Crystal record: Ti2WAl2 (P4/mbm)

Ti2WAl2 was built from Ti2WB2 (P4/mbm) by replacing B by Al.

How was it computed?
We optimised the atoms and lattice with plane-wave PBEsol, keeping the symmetry. For comparison we relaxed it with the hybrid HSE12s, the machine-learned potential PET-MAD-S 1.6 and r2SCAN.

Computing times, on virtual CPUs of a shared AMD EPYC server
Method | k-points | One run
PBEsol | 5×5×9 | 28 s on 1 CPU
r2SCAN | 5×5×9 | 32 s on 1 CPU
HSE12s | 5×5×9 | 95 s on 4 CPUs
PET-MAD-S 1.6 | n/a | under 1 s on 1 CPU
One run is the wall time to compute the 10-atom cell from scratch, at fixed geometry with those k-points, plus any analysis of its bands, orbitals and charges, which differs between methods.

HSE12s tends to make a metal's bands too wide and its moments too large, so a GGA is often nearer to measurement. HSE12s is a refit of the screened hybrid HSE06, with more exact exchange of half the range. The density of states is a broadened average over interpolated bands, and can be 20% or more from the value at the Fermi level itself.

Where are the atoms?
The crystal is tetragonal (P4/mbm). Its primitive cell in extended XYZ format, in Å:
10
Lattice="6.8429 0 0 0 6.8429 0 0 0 3.3509" pbc="T T T"
Al 2.542 5.963 1.675
Al 4.301 0.879 1.675
Al 0.879 2.542 1.675
Al 5.963 4.301 1.675
Ti 1.196 4.617 0
Ti 5.647 2.225 0
Ti 2.225 1.196 0
Ti 4.617 5.647 0
W 0 0 1.675
W 3.421 3.421 1.675

What is known of its stability?
At 0 K, PBEsol finds no imaginary vibration at the zone centre, though PET-MAD-S 1.6 finds it unstable, with imaginary vibration in a supercell of 20 atoms (down to 36i cm⁻¹).

What does the calculation predict?
Property | PBEsol | HSE12s | PET-MAD-S 1.6 | r2SCAN
Formation energy (eV/atom) | −0.148 | n/a | −0.183 | −0.184
Volume per atom (Å³) | 15.69 | 15.79 | 15.70 | 15.96
Bulk modulus (GPa) | 151 | n/a | 144 | 152
Density of states at E_F (states/eV per atom) | 0.75 | 0.47 | n/a | 0.67
Shear modulus (GPa) | 58 | n/a | 78 | 75
Highest phonon at Γ (cm⁻¹) | 494 | n/a | 505 | 496

It has no band gap in PBEsol, and the states at the Fermi level are mainly Ti d and W d. It has none in HSE12s either.